Relaxed structures: In4Al2AsSb5

Biaxial strain was applied to In4Al2AsSb5 in the (0001) plane. Positive strain is tensile. Indices refer to the conventional cell of the ordered crystal (P3m1). The atoms and the rest of the lattice relaxed, so that the only stress is the imposed one.

In4Al2AsSb5 (P3m1), relaxed in r2SCAN (our DFT code):
{"group": "P3m1", "cell": {"a": 4.496, "c": 22.003}, "sites": [["Al", "1b", "1/3", "2/3", 0.4984], ["Al", "1c", "2/3", "1/3", 0.1643], ["As", "1a", 0, 0, 0.9615], ["In", "1a", 0, 0, 0.3324], ["In", "1a", 0, 0, 0.8413], ["In", "1b", "1/3", "2/3", 0.9976], ["In", "1c", "2/3", "1/3", 0.6666], ["Sb", "1a", 0, 0, 0.4612], ["Sb", "1b", "1/3", "2/3", 0.1271], ["Sb", "1b", "1/3", "2/3", 0.6196], ["Sb", "1c", "2/3", "1/3", 0.2855], ["Sb", "1c", "2/3", "1/3", 0.7945]]}

In4Al2AsSb5 (P3m1), relaxed in PBEsol (our DFT code):
{"group": "P3m1", "cell": {"a": 4.476, "c": 21.903}, "sites": [["Al", "1b", "1/3", "2/3", 0.4982], ["Al", "1c", "2/3", "1/3", 0.1641], ["As", "1a", 0, 0, 0.9617], ["In", "1a", 0, 0, 0.3323], ["In", "1a", 0, 0, 0.8417], ["In", "1b", "1/3", "2/3", 0.9973], ["In", "1c", "2/3", "1/3", 0.6667], ["Sb", "1a", 0, 0, 0.4611], ["Sb", "1b", "1/3", "2/3", 0.127], ["Sb", "1b", "1/3", "2/3", 0.6197], ["Sb", "1c", "2/3", "1/3", 0.2856], ["Sb", "1c", "2/3", "1/3", 0.7946]]}

In4Al2AsSb5 (P3m1), relaxed in AM05 (Quantum ESPRESSO):
{"group": "P3m1", "cell": {"a": 4.486, "c": 21.962}, "sites": [["Al", "1b", "1/3", "2/3", 0.4983], ["Al", "1c", "2/3", "1/3", 0.1643], ["As", "1a", 0, 0, 0.9615], ["In", "1a", 0, 0, 0.3323], ["In", "1a", 0, 0, 0.8416], ["In", "1b", "1/3", "2/3", 0.9974], ["In", "1c", "2/3", "1/3", 0.6667], ["Sb", "1a", 0, 0, 0.4611], ["Sb", "1b", "1/3", "2/3", 0.127], ["Sb", "1b", "1/3", "2/3", 0.6197], ["Sb", "1c", "2/3", "1/3", 0.2857], ["Sb", "1c", "2/3", "1/3", 0.7945]]}

In4Al2AsSb5 (P3m1), relaxed in TM (VASP):
{"group": "P3m1", "cell": {"a": 4.467, "c": 21.868}, "sites": [["Al", "1b", "1/3", "2/3", 0.498], ["Al", "1c", "2/3", "1/3", 0.1639], ["As", "1a", 0, 0, 0.9621], ["In", "1a", 0, 0, 0.3325], ["In", "1a", 0, 0, 0.842], ["In", "1b", "1/3", "2/3", 0.9973], ["In", "1c", "2/3", "1/3", 0.6667], ["Sb", "1a", 0, 0, 0.4612], ["Sb", "1b", "1/3", "2/3", 0.1271], ["Sb", "1b", "1/3", "2/3", 0.6193], ["Sb", "1c", "2/3", "1/3", 0.2853], ["Sb", "1c", "2/3", "1/3", 0.7945]]}

In4Al2AsSb5 (P3m1), relaxed in r2SCAN+D3(BJ) (our DFT code):
{"group": "P3m1", "cell": {"a": 4.472, "c": 21.888}, "sites": [["Al", "1b", "1/3", "2/3", 0.4983], ["Al", "1c", "2/3", "1/3", 0.1643], ["As", "1a", 0, 0, 0.9616], ["In", "1a", 0, 0, 0.3325], ["In", "1a", 0, 0, 0.8412], ["In", "1b", "1/3", "2/3", 0.9977], ["In", "1c", "2/3", "1/3", 0.6665], ["Sb", "1a", 0, 0, 0.4612], ["Sb", "1b", "1/3", "2/3", 0.1272], ["Sb", "1b", "1/3", "2/3", 0.6195], ["Sb", "1c", "2/3", "1/3", 0.2855], ["Sb", "1c", "2/3", "1/3", 0.7945]]}

In4Al2AsSb5 (P3m1), relaxed in HISS (our DFT code):
{"group": "P3m1", "cell": {"a": 4.461, "c": 21.884}, "sites": [["Al", "1b", "1/3", "2/3", 0.4988], ["Al", "1c", "2/3", "1/3", 0.1645], ["As", "1a", 0, 0, 0.9609], ["In", "1a", 0, 0, 0.3325], ["In", "1a", 0, 0, 0.8408], ["In", "1b", "1/3", "2/3", 0.9976], ["In", "1c", "2/3", "1/3", 0.6666], ["Sb", "1a", 0, 0, 0.461], ["Sb", "1b", "1/3", "2/3", 0.1268], ["Sb", "1b", "1/3", "2/3", 0.6202], ["Sb", "1c", "2/3", "1/3", 0.2859], ["Sb", "1c", "2/3", "1/3", 0.7945]]}

In4Al2AsSb5 (P3m1), relaxed in HSE06 (VASP):
{"group": "P3m1", "cell": {"a": 4.486, "c": 22.004}, "sites": [["Al", "1b", "1/3", "2/3", 0.4986], ["Al", "1c", "2/3", "1/3", 0.1647], ["As", "1a", 0, 0, 0.961], ["In", "1a", 0, 0, 0.3325], ["In", "1a", 0, 0, 0.8408], ["In", "1b", "1/3", "2/3", 0.9979], ["In", "1c", "2/3", "1/3", 0.6664], ["Sb", "1a", 0, 0, 0.4611], ["Sb", "1b", "1/3", "2/3", 0.1271], ["Sb", "1b", "1/3", "2/3", 0.6198], ["Sb", "1c", "2/3", "1/3", 0.2858], ["Sb", "1c", "2/3", "1/3", 0.7944]]}

In4Al2AsSb5 (P3m1), relaxed in LDA (CP2K):
{"group": "P3m1", "cell": {"a": 4.439, "c": 21.716}, "sites": [["Al", "1b", "1/3", "2/3", 0.4982], ["Al", "1c", "2/3", "1/3", 0.1642], ["As", "1a", 0, 0, 0.9617], ["In", "1a", 0, 0, 0.3323], ["In", "1a", 0, 0, 0.8415], ["In", "1b", "1/3", "2/3", 0.9975], ["In", "1c", "2/3", "1/3", 0.6666], ["Sb", "1a", 0, 0, 0.4611], ["Sb", "1b", "1/3", "2/3", 0.1271], ["Sb", "1b", "1/3", "2/3", 0.6196], ["Sb", "1c", "2/3", "1/3", 0.2856], ["Sb", "1c", "2/3", "1/3", 0.7945]]}

In4Al2AsSb5 (P3m1), -2% biaxial strain in the (0001) plane, relaxed in r2SCAN (our DFT code):
{"group": "P3m1", "cell": {"a": 4.406, "c": 22.255}, "sites": [["Al", "1b", "1/3", "2/3", 0.499], ["Al", "1c", "2/3", "1/3", 0.165], ["As", "1a", 0, 0, 0.9608], ["In", "1a", 0, 0, 0.3334], ["In", "1a", 0, 0, 0.8423], ["In", "1b", "1/3", "2/3", 0.9986], ["In", "1c", "2/3", "1/3", 0.6675], ["Sb", "1a", 0, 0, 0.4604], ["Sb", "1b", "1/3", "2/3", 0.1264], ["Sb", "1b", "1/3", "2/3", 0.6186], ["Sb", "1c", "2/3", "1/3", 0.2846], ["Sb", "1c", "2/3", "1/3", 0.7936]]}

In4Al2AsSb5 (P3m1), -2% biaxial strain in the (0001) plane, relaxed in PBEsol (our DFT code):
{"group": "P3m1", "cell": {"a": 4.386, "c": 22.18}, "sites": [["Al", "1b", "1/3", "2/3", 0.4988], ["Al", "1c", "2/3", "1/3", 0.1648], ["As", "1a", 0, 0, 0.961], ["In", "1a", 0, 0, 0.3334], ["In", "1a", 0, 0, 0.8428], ["In", "1b", "1/3", "2/3", 0.9983], ["In", "1c", "2/3", "1/3", 0.6678], ["Sb", "1a", 0, 0, 0.4601], ["Sb", "1b", "1/3", "2/3", 0.1261], ["Sb", "1b", "1/3", "2/3", 0.6186], ["Sb", "1c", "2/3", "1/3", 0.2846], ["Sb", "1c", "2/3", "1/3", 0.7936]]}

In4Al2AsSb5 (P3m1), -2% biaxial strain in the (0001) plane, relaxed in TM (VASP):
{"group": "P3m1", "cell": {"a": 4.378, "c": 22.175}, "sites": [["Al", "1b", "1/3", "2/3", 0.4987], ["Al", "1c", "2/3", "1/3", 0.1648], ["As", "1a", 0, 0, 0.9614], ["In", "1a", 0, 0, 0.3335], ["In", "1a", 0, 0, 0.8431], ["In", "1b", "1/3", "2/3", 0.9986], ["In", "1c", "2/3", "1/3", 0.6677], ["Sb", "1a", 0, 0, 0.4602], ["Sb", "1b", "1/3", "2/3", 0.1263], ["Sb", "1b", "1/3", "2/3", 0.6181], ["Sb", "1c", "2/3", "1/3", 0.2842], ["Sb", "1c", "2/3", "1/3", 0.7934]]}

In4Al2AsSb5 (P3m1), -2% biaxial strain in the (0001) plane, relaxed in r2SCAN+D3(BJ) (our DFT code):
{"group": "P3m1", "cell": {"a": 4.383, "c": 22.148}, "sites": [["Al", "1b", "1/3", "2/3", 0.4989], ["Al", "1c", "2/3", "1/3", 0.165], ["As", "1a", 0, 0, 0.9608], ["In", "1a", 0, 0, 0.3335], ["In", "1a", 0, 0, 0.8423], ["In", "1b", "1/3", "2/3", 0.9987], ["In", "1c", "2/3", "1/3", 0.6675], ["Sb", "1a", 0, 0, 0.4604], ["Sb", "1b", "1/3", "2/3", 0.1264], ["Sb", "1b", "1/3", "2/3", 0.6185], ["Sb", "1c", "2/3", "1/3", 0.2845], ["Sb", "1c", "2/3", "1/3", 0.7936]]}

In4Al2AsSb5 (P3m1), -2% biaxial strain in the (0001) plane, relaxed in HISS (our DFT code):
{"group": "P3m1", "cell": {"a": 4.372, "c": 22.127}, "sites": [["Al", "1b", "1/3", "2/3", 0.4992], ["Al", "1c", "2/3", "1/3", 0.165], ["As", "1a", 0, 0, 0.9604], ["In", "1a", 0, 0, 0.3334], ["In", "1a", 0, 0, 0.842], ["In", "1b", "1/3", "2/3", 0.9984], ["In", "1c", "2/3", "1/3", 0.6676], ["Sb", "1a", 0, 0, 0.4602], ["Sb", "1b", "1/3", "2/3", 0.1259], ["Sb", "1b", "1/3", "2/3", 0.6191], ["Sb", "1c", "2/3", "1/3", 0.2849], ["Sb", "1c", "2/3", "1/3", 0.7937]]}

In4Al2AsSb5 (P3m1), -2% biaxial strain in the (0001) plane, relaxed in HSE06 (VASP):
{"group": "P3m1", "cell": {"a": 4.397, "c": 22.251}, "sites": [["Al", "1b", "1/3", "2/3", 0.4992], ["Al", "1c", "2/3", "1/3", 0.1652], ["As", "1a", 0, 0, 0.9605], ["In", "1a", 0, 0, 0.3335], ["In", "1a", 0, 0, 0.8419], ["In", "1b", "1/3", "2/3", 0.9986], ["In", "1c", "2/3", "1/3", 0.6674], ["Sb", "1a", 0, 0, 0.4603], ["Sb", "1b", "1/3", "2/3", 0.1263], ["Sb", "1b", "1/3", "2/3", 0.6188], ["Sb", "1c", "2/3", "1/3", 0.2848], ["Sb", "1c", "2/3", "1/3", 0.7936]]}

In4Al2AsSb5 (P3m1), -1% biaxial strain in the (0001) plane, relaxed in r2SCAN (our DFT code):
{"group": "P3m1", "cell": {"a": 4.451, "c": 22.128}, "sites": [["Al", "1b", "1/3", "2/3", 0.4987], ["Al", "1c", "2/3", "1/3", 0.1647], ["As", "1a", 0, 0, 0.9611], ["In", "1a", 0, 0, 0.3329], ["In", "1a", 0, 0, 0.8418], ["In", "1b", "1/3", "2/3", 0.9981], ["In", "1c", "2/3", "1/3", 0.667], ["Sb", "1a", 0, 0, 0.4608], ["Sb", "1b", "1/3", "2/3", 0.1268], ["Sb", "1b", "1/3", "2/3", 0.6191], ["Sb", "1c", "2/3", "1/3", 0.2851], ["Sb", "1c", "2/3", "1/3", 0.7941]]}

In4Al2AsSb5 (P3m1), -1% biaxial strain in the (0001) plane, relaxed in PBEsol (our DFT code):
{"group": "P3m1", "cell": {"a": 4.431, "c": 22.038}, "sites": [["Al", "1b", "1/3", "2/3", 0.4985], ["Al", "1c", "2/3", "1/3", 0.1644], ["As", "1a", 0, 0, 0.9614], ["In", "1a", 0, 0, 0.3328], ["In", "1a", 0, 0, 0.8423], ["In", "1b", "1/3", "2/3", 0.9978], ["In", "1c", "2/3", "1/3", 0.6673], ["Sb", "1a", 0, 0, 0.4606], ["Sb", "1b", "1/3", "2/3", 0.1265], ["Sb", "1b", "1/3", "2/3", 0.6191], ["Sb", "1c", "2/3", "1/3", 0.2851], ["Sb", "1c", "2/3", "1/3", 0.7941]]}

In4Al2AsSb5 (P3m1), -1% biaxial strain in the (0001) plane, relaxed in r2SCAN+D3(BJ) (our DFT code):
{"group": "P3m1", "cell": {"a": 4.428, "c": 22.016}, "sites": [["Al", "1b", "1/3", "2/3", 0.4986], ["Al", "1c", "2/3", "1/3", 0.1646], ["As", "1a", 0, 0, 0.9612], ["In", "1a", 0, 0, 0.333], ["In", "1a", 0, 0, 0.8417], ["In", "1b", "1/3", "2/3", 0.9982], ["In", "1c", "2/3", "1/3", 0.667], ["Sb", "1a", 0, 0, 0.4608], ["Sb", "1b", "1/3", "2/3", 0.1268], ["Sb", "1b", "1/3", "2/3", 0.619], ["Sb", "1c", "2/3", "1/3", 0.285], ["Sb", "1c", "2/3", "1/3", 0.794]]}

In4Al2AsSb5 (P3m1), -1% biaxial strain in the (0001) plane, relaxed in HISS (our DFT code):
{"group": "P3m1", "cell": {"a": 4.416, "c": 22.003}, "sites": [["Al", "1b", "1/3", "2/3", 0.499], ["Al", "1c", "2/3", "1/3", 0.1648], ["As", "1a", 0, 0, 0.9607], ["In", "1a", 0, 0, 0.3329], ["In", "1a", 0, 0, 0.8414], ["In", "1b", "1/3", "2/3", 0.998], ["In", "1c", "2/3", "1/3", 0.6671], ["Sb", "1a", 0, 0, 0.4606], ["Sb", "1b", "1/3", "2/3", 0.1264], ["Sb", "1b", "1/3", "2/3", 0.6196], ["Sb", "1c", "2/3", "1/3", 0.2854], ["Sb", "1c", "2/3", "1/3", 0.7941]]}

In4Al2AsSb5 (P3m1), -1% biaxial strain in the (0001) plane, relaxed in HSE06 (VASP):
{"group": "P3m1", "cell": {"a": 4.441, "c": 22.126}, "sites": [["Al", "1b", "1/3", "2/3", 0.4989], ["Al", "1c", "2/3", "1/3", 0.1649], ["As", "1a", 0, 0, 0.9608], ["In", "1a", 0, 0, 0.3329], ["In", "1a", 0, 0, 0.8414], ["In", "1b", "1/3", "2/3", 0.9982], ["In", "1c", "2/3", "1/3", 0.6669], ["Sb", "1a", 0, 0, 0.4607], ["Sb", "1b", "1/3", "2/3", 0.1267], ["Sb", "1b", "1/3", "2/3", 0.6193], ["Sb", "1c", "2/3", "1/3", 0.2853], ["Sb", "1c", "2/3", "1/3", 0.794]]}

In4Al2AsSb5 (P3m1), +1% biaxial strain in the (0001) plane, relaxed in r2SCAN (our DFT code):
{"group": "P3m1", "cell": {"a": 4.541, "c": 21.875}, "sites": [["Al", "1b", "1/3", "2/3", 0.4982], ["Al", "1c", "2/3", "1/3", 0.164], ["As", "1a", 0, 0, 0.9618], ["In", "1a", 0, 0, 0.3319], ["In", "1a", 0, 0, 0.8408], ["In", "1b", "1/3", "2/3", 0.997], ["In", "1c", "2/3", "1/3", 0.6661], ["Sb", "1a", 0, 0, 0.4615], ["Sb", "1b", "1/3", "2/3", 0.1275], ["Sb", "1b", "1/3", "2/3", 0.6201], ["Sb", "1c", "2/3", "1/3", 0.286], ["Sb", "1c", "2/3", "1/3", 0.795]]}

In4Al2AsSb5 (P3m1), +1% biaxial strain in the (0001) plane, relaxed in PBEsol (our DFT code):
{"group": "P3m1", "cell": {"a": 4.521, "c": 21.772}, "sites": [["Al", "1b", "1/3", "2/3", 0.4979], ["Al", "1c", "2/3", "1/3", 0.1638], ["As", "1a", 0, 0, 0.962], ["In", "1a", 0, 0, 0.3318], ["In", "1a", 0, 0, 0.8412], ["In", "1b", "1/3", "2/3", 0.9969], ["In", "1c", "2/3", "1/3", 0.6662], ["Sb", "1a", 0, 0, 0.4615], ["Sb", "1b", "1/3", "2/3", 0.1274], ["Sb", "1b", "1/3", "2/3", 0.6202], ["Sb", "1c", "2/3", "1/3", 0.2861], ["Sb", "1c", "2/3", "1/3", 0.795]]}

In4Al2AsSb5 (P3m1), +1% biaxial strain in the (0001) plane, relaxed in TM (VASP):
{"group": "P3m1", "cell": {"a": 4.512, "c": 21.71}, "sites": [["Al", "1b", "1/3", "2/3", 0.4976], ["Al", "1c", "2/3", "1/3", 0.1633], ["As", "1a", 0, 0, 0.9628], ["In", "1a", 0, 0, 0.3316], ["In", "1a", 0, 0, 0.8417], ["In", "1b", "1/3", "2/3", 0.9968], ["In", "1c", "2/3", "1/3", 0.6664], ["Sb", "1a", 0, 0, 0.4615], ["Sb", "1b", "1/3", "2/3", 0.1275], ["Sb", "1b", "1/3", "2/3", 0.6199], ["Sb", "1c", "2/3", "1/3", 0.2856], ["Sb", "1c", "2/3", "1/3", 0.7953]]}

In4Al2AsSb5 (P3m1), +1% biaxial strain in the (0001) plane, relaxed in r2SCAN+D3(BJ) (our DFT code):
{"group": "P3m1", "cell": {"a": 4.517, "c": 21.759}, "sites": [["Al", "1b", "1/3", "2/3", 0.4981], ["Al", "1c", "2/3", "1/3", 0.1639], ["As", "1a", 0, 0, 0.962], ["In", "1a", 0, 0, 0.3319], ["In", "1a", 0, 0, 0.8408], ["In", "1b", "1/3", "2/3", 0.9971], ["In", "1c", "2/3", "1/3", 0.6661], ["Sb", "1a", 0, 0, 0.4616], ["Sb", "1b", "1/3", "2/3", 0.1275], ["Sb", "1b", "1/3", "2/3", 0.6201], ["Sb", "1c", "2/3", "1/3", 0.286], ["Sb", "1c", "2/3", "1/3", 0.795]]}

In4Al2AsSb5 (P3m1), +1% biaxial strain in the (0001) plane, relaxed in HISS (our DFT code):
{"group": "P3m1", "cell": {"a": 4.505, "c": 21.773}, "sites": [["Al", "1b", "1/3", "2/3", 0.4985], ["Al", "1c", "2/3", "1/3", 0.1643], ["As", "1a", 0, 0, 0.961], ["In", "1a", 0, 0, 0.332], ["In", "1a", 0, 0, 0.8402], ["In", "1b", "1/3", "2/3", 0.9973], ["In", "1c", "2/3", "1/3", 0.6662], ["Sb", "1a", 0, 0, 0.4614], ["Sb", "1b", "1/3", "2/3", 0.1272], ["Sb", "1b", "1/3", "2/3", 0.6206], ["Sb", "1c", "2/3", "1/3", 0.2864], ["Sb", "1c", "2/3", "1/3", 0.7949]]}

In4Al2AsSb5 (P3m1), +1% biaxial strain in the (0001) plane, relaxed in HSE06 (VASP):
{"group": "P3m1", "cell": {"a": 4.531, "c": 21.889}, "sites": [["Al", "1b", "1/3", "2/3", 0.4984], ["Al", "1c", "2/3", "1/3", 0.1645], ["As", "1a", 0, 0, 0.9612], ["In", "1a", 0, 0, 0.332], ["In", "1a", 0, 0, 0.8402], ["In", "1b", "1/3", "2/3", 0.9975], ["In", "1c", "2/3", "1/3", 0.6659], ["Sb", "1a", 0, 0, 0.4615], ["Sb", "1b", "1/3", "2/3", 0.1276], ["Sb", "1b", "1/3", "2/3", 0.6202], ["Sb", "1c", "2/3", "1/3", 0.2863], ["Sb", "1c", "2/3", "1/3", 0.7948]]}

In4Al2AsSb5 (P3m1), +2% biaxial strain in the (0001) plane, relaxed in r2SCAN (our DFT code):
{"group": "P3m1", "cell": {"a": 4.585, "c": 21.748}, "sites": [["Al", "1b", "1/3", "2/3", 0.498], ["Al", "1c", "2/3", "1/3", 0.1637], ["As", "1a", 0, 0, 0.9622], ["In", "1a", 0, 0, 0.3314], ["In", "1a", 0, 0, 0.8403], ["In", "1b", "1/3", "2/3", 0.9964], ["In", "1c", "2/3", "1/3", 0.6657], ["Sb", "1a", 0, 0, 0.4619], ["Sb", "1b", "1/3", "2/3", 0.1277], ["Sb", "1b", "1/3", "2/3", 0.6207], ["Sb", "1c", "2/3", "1/3", 0.2865], ["Sb", "1c", "2/3", "1/3", 0.7955]]}

In4Al2AsSb5 (P3m1), +2% biaxial strain in the (0001) plane, relaxed in PBEsol (our DFT code):
{"group": "P3m1", "cell": {"a": 4.566, "c": 21.638}, "sites": [["Al", "1b", "1/3", "2/3", 0.4976], ["Al", "1c", "2/3", "1/3", 0.1635], ["As", "1a", 0, 0, 0.9623], ["In", "1a", 0, 0, 0.3313], ["In", "1a", 0, 0, 0.8406], ["In", "1b", "1/3", "2/3", 0.9964], ["In", "1c", "2/3", "1/3", 0.6657], ["Sb", "1a", 0, 0, 0.462], ["Sb", "1b", "1/3", "2/3", 0.1279], ["Sb", "1b", "1/3", "2/3", 0.6207], ["Sb", "1c", "2/3", "1/3", 0.2866], ["Sb", "1c", "2/3", "1/3", 0.7955]]}

In4Al2AsSb5 (P3m1), +2% biaxial strain in the (0001) plane, relaxed in AM05 (Quantum ESPRESSO):
{"group": "P3m1", "cell": {"a": 4.576, "c": 21.71}, "sites": [["Al", "1b", "1/3", "2/3", 0.4978], ["Al", "1c", "2/3", "1/3", 0.1637], ["As", "1a", 0, 0, 0.962], ["In", "1a", 0, 0, 0.3314], ["In", "1a", 0, 0, 0.8404], ["In", "1b", "1/3", "2/3", 0.9964], ["In", "1c", "2/3", "1/3", 0.6657], ["Sb", "1a", 0, 0, 0.4619], ["Sb", "1b", "1/3", "2/3", 0.1278], ["Sb", "1b", "1/3", "2/3", 0.6207], ["Sb", "1c", "2/3", "1/3", 0.2866], ["Sb", "1c", "2/3", "1/3", 0.7954]]}

In4Al2AsSb5 (P3m1), +2% biaxial strain in the (0001) plane, relaxed in TM (VASP):
{"group": "P3m1", "cell": {"a": 4.557, "c": 21.553}, "sites": [["Al", "1b", "1/3", "2/3", 0.4972], ["Al", "1c", "2/3", "1/3", 0.1629], ["As", "1a", 0, 0, 0.9633], ["In", "1a", 0, 0, 0.3312], ["In", "1a", 0, 0, 0.841], ["In", "1b", "1/3", "2/3", 0.9963], ["In", "1c", "2/3", "1/3", 0.6656], ["Sb", "1a", 0, 0, 0.462], ["Sb", "1b", "1/3", "2/3", 0.1279], ["Sb", "1b", "1/3", "2/3", 0.6205], ["Sb", "1c", "2/3", "1/3", 0.2862], ["Sb", "1c", "2/3", "1/3", 0.7958]]}

In4Al2AsSb5 (P3m1), +2% biaxial strain in the (0001) plane, relaxed in r2SCAN+D3(BJ) (our DFT code):
{"group": "P3m1", "cell": {"a": 4.562, "c": 21.632}, "sites": [["Al", "1b", "1/3", "2/3", 0.4979], ["Al", "1c", "2/3", "1/3", 0.1635], ["As", "1a", 0, 0, 0.9624], ["In", "1a", 0, 0, 0.3314], ["In", "1a", 0, 0, 0.8403], ["In", "1b", "1/3", "2/3", 0.9964], ["In", "1c", "2/3", "1/3", 0.6657], ["Sb", "1a", 0, 0, 0.462], ["Sb", "1b", "1/3", "2/3", 0.1278], ["Sb", "1b", "1/3", "2/3", 0.6207], ["Sb", "1c", "2/3", "1/3", 0.2864], ["Sb", "1c", "2/3", "1/3", 0.7955]]}

In4Al2AsSb5 (P3m1), +2% biaxial strain in the (0001) plane, relaxed in HISS (our DFT code):
{"group": "P3m1", "cell": {"a": 4.55, "c": 21.667}, "sites": [["Al", "1b", "1/3", "2/3", 0.4983], ["Al", "1c", "2/3", "1/3", 0.1642], ["As", "1a", 0, 0, 0.961], ["In", "1a", 0, 0, 0.3316], ["In", "1a", 0, 0, 0.8396], ["In", "1b", "1/3", "2/3", 0.9971], ["In", "1c", "2/3", "1/3", 0.6657], ["Sb", "1a", 0, 0, 0.4617], ["Sb", "1b", "1/3", "2/3", 0.1277], ["Sb", "1b", "1/3", "2/3", 0.621], ["Sb", "1c", "2/3", "1/3", 0.2868], ["Sb", "1c", "2/3", "1/3", 0.7952]]}

In4Al2AsSb5 (P3m1), +2% biaxial strain in the (0001) plane, relaxed in HSE06 (VASP):
{"group": "P3m1", "cell": {"a": 4.576, "c": 21.781}, "sites": [["Al", "1b", "1/3", "2/3", 0.4982], ["Al", "1c", "2/3", "1/3", 0.1643], ["As", "1a", 0, 0, 0.9613], ["In", "1a", 0, 0, 0.3316], ["In", "1a", 0, 0, 0.8397], ["In", "1b", "1/3", "2/3", 0.9973], ["In", "1c", "2/3", "1/3", 0.6654], ["Sb", "1a", 0, 0, 0.4618], ["Sb", "1b", "1/3", "2/3", 0.128], ["Sb", "1b", "1/3", "2/3", 0.6206], ["Sb", "1c", "2/3", "1/3", 0.2867], ["Sb", "1c", "2/3", "1/3", 0.7951]]}

In4Al2AsSb5 (P3m1), +2% biaxial strain in the (0001) plane, relaxed in LDA (CP2K):
{"group": "P3m1", "cell": {"a": 4.528, "c": 21.456}, "sites": [["Al", "1b", "1/3", "2/3", 0.4977], ["Al", "1c", "2/3", "1/3", 0.1636], ["As", "1a", 0, 0, 0.9623], ["In", "1a", 0, 0, 0.3314], ["In", "1a", 0, 0, 0.8403], ["In", "1b", "1/3", "2/3", 0.9965], ["In", "1c", "2/3", "1/3", 0.6657], ["Sb", "1a", 0, 0, 0.462], ["Sb", "1b", "1/3", "2/3", 0.1279], ["Sb", "1b", "1/3", "2/3", 0.6207], ["Sb", "1c", "2/3", "1/3", 0.2866], ["Sb", "1c", "2/3", "1/3", 0.7954]]}

In4Al2AsSb5 (P3m1), +2% biaxial strain in the (0001) plane, other dimensions held, relaxed in r2SCAN (our DFT code):
{"group": "P3m1", "cell": {"a": 4.585, "c": 22.002}, "sites": [["Al", "1b", "1/3", "2/3", 0.4983], ["Al", "1c", "2/3", "1/3", 0.1641], ["As", "1a", 0, 0, 0.9617], ["In", "1a", 0, 0, 0.3317], ["In", "1a", 0, 0, 0.8407], ["In", "1b", "1/3", "2/3", 0.9968], ["In", "1c", "2/3", "1/3", 0.666], ["Sb", "1a", 0, 0, 0.4616], ["Sb", "1b", "1/3", "2/3", 0.1275], ["Sb", "1b", "1/3", "2/3", 0.6204], ["Sb", "1c", "2/3", "1/3", 0.2862], ["Sb", "1c", "2/3", "1/3", 0.7951]]}

In4Al2AsSb5 (P3m1), +2% biaxial strain in the (0001) plane, other dimensions held, relaxed in PBEsol (our DFT code):
{"group": "P3m1", "cell": {"a": 4.566, "c": 21.903}, "sites": [["Al", "1b", "1/3", "2/3", 0.4981], ["Al", "1c", "2/3", "1/3", 0.164], ["As", "1a", 0, 0, 0.9617], ["In", "1a", 0, 0, 0.3317], ["In", "1a", 0, 0, 0.8408], ["In", "1b", "1/3", "2/3", 0.9968], ["In", "1c", "2/3", "1/3", 0.6661], ["Sb", "1a", 0, 0, 0.4616], ["Sb", "1b", "1/3", "2/3", 0.1275], ["Sb", "1b", "1/3", "2/3", 0.6204], ["Sb", "1c", "2/3", "1/3", 0.2863], ["Sb", "1c", "2/3", "1/3", 0.795]]}

In4Al2AsSb5 (P3m1), +2% biaxial strain in the (0001) plane, other dimensions held, relaxed in TM (VASP):
{"group": "P3m1", "cell": {"a": 4.557, "c": 21.869}, "sites": [["Al", "1b", "1/3", "2/3", 0.4977], ["Al", "1c", "2/3", "1/3", 0.1637], ["As", "1a", 0, 0, 0.9624], ["In", "1a", 0, 0, 0.3314], ["In", "1a", 0, 0, 0.8413], ["In", "1b", "1/3", "2/3", 0.9971], ["In", "1c", "2/3", "1/3", 0.6661], ["Sb", "1a", 0, 0, 0.4614], ["Sb", "1b", "1/3", "2/3", 0.1278], ["Sb", "1b", "1/3", "2/3", 0.62], ["Sb", "1c", "2/3", "1/3", 0.2859], ["Sb", "1c", "2/3", "1/3", 0.7952]]}

In4Al2AsSb5 (P3m1), +2% biaxial strain in the (0001) plane, other dimensions held, relaxed in r2SCAN+D3(BJ) (our DFT code):
{"group": "P3m1", "cell": {"a": 4.562, "c": 21.888}, "sites": [["Al", "1b", "1/3", "2/3", 0.4982], ["Al", "1c", "2/3", "1/3", 0.164], ["As", "1a", 0, 0, 0.9619], ["In", "1a", 0, 0, 0.3317], ["In", "1a", 0, 0, 0.8407], ["In", "1b", "1/3", "2/3", 0.9968], ["In", "1c", "2/3", "1/3", 0.666], ["Sb", "1a", 0, 0, 0.4616], ["Sb", "1b", "1/3", "2/3", 0.1275], ["Sb", "1b", "1/3", "2/3", 0.6203], ["Sb", "1c", "2/3", "1/3", 0.2862], ["Sb", "1c", "2/3", "1/3", 0.7951]]}

In4Al2AsSb5 (P3m1), +2% biaxial strain in the (0001) plane, other dimensions held, relaxed in HISS (our DFT code):
{"group": "P3m1", "cell": {"a": 4.55, "c": 21.881}, "sites": [["Al", "1b", "1/3", "2/3", 0.4987], ["Al", "1c", "2/3", "1/3", 0.1645], ["As", "1a", 0, 0, 0.9607], ["In", "1a", 0, 0, 0.3319], ["In", "1a", 0, 0, 0.8398], ["In", "1b", "1/3", "2/3", 0.9973], ["In", "1c", "2/3", "1/3", 0.666], ["Sb", "1a", 0, 0, 0.4614], ["Sb", "1b", "1/3", "2/3", 0.1273], ["Sb", "1b", "1/3", "2/3", 0.6209], ["Sb", "1c", "2/3", "1/3", 0.2866], ["Sb", "1c", "2/3", "1/3", 0.795]]}

In4Al2AsSb5 (P3m1), +2% biaxial strain in the (0001) plane, other dimensions held, relaxed in HSE06 (VASP):
{"group": "P3m1", "cell": {"a": 4.576, "c": 22.002}, "sites": [["Al", "1b", "1/3", "2/3", 0.4985], ["Al", "1c", "2/3", "1/3", 0.1646], ["As", "1a", 0, 0, 0.9609], ["In", "1a", 0, 0, 0.3319], ["In", "1a", 0, 0, 0.8398], ["In", "1b", "1/3", "2/3", 0.9975], ["In", "1c", "2/3", "1/3", 0.6657], ["Sb", "1a", 0, 0, 0.4615], ["Sb", "1b", "1/3", "2/3", 0.1277], ["Sb", "1b", "1/3", "2/3", 0.6205], ["Sb", "1c", "2/3", "1/3", 0.2865], ["Sb", "1c", "2/3", "1/3", 0.7948]]}
